Relaxed structures: VSe2

Shear strain was applied to VSe2 between [11-20] and [1-100]. The strain is the decrease of the right angle between them, in hundredths of a radian. Only the atoms relaxed in the strained cells.

VSe2 (P-3m1), +2.25% shear strain between [11-20] and [1-100], spin-polarized, relaxed in PBE+D3(BJ) (VASP):
{"group": "P-1", "cell": {"a": 3.267, "b": 3.299, "c": 5.986, "alpha": 90.0, "beta": 90.0, "gamma": 119.03}, "sites": [["Se", "2i", 0.3334, 0.6644, 0.263], ["V", "1a", 0, 0, 0]]}

VSe2 (P-3m1), +4.5% shear strain between [11-20] and [1-100], spin-polarized, relaxed in PBE+D3(BJ) (VASP):
{"group": "P-1", "cell": {"a": 3.235, "b": 3.3, "c": 5.986, "alpha": 90.0, "beta": 90.0, "gamma": 118.05}, "sites": [["Se", "2i", 0.3336, 0.6621, 0.263], ["V", "1a", 0, 0, 0]]}

VSe2 (P-3m1), +6.75% shear strain between [11-20] and [1-100], spin-polarized, relaxed in PBE+D3(BJ) (VASP):
{"group": "P-1", "cell": {"a": 3.203, "b": 3.301, "c": 5.986, "alpha": 90.0, "beta": 90.0, "gamma": 117.07}, "sites": [["Se", "2i", 0.3339, 0.6598, 0.2631], ["V", "1a", 0, 0, 0]]}
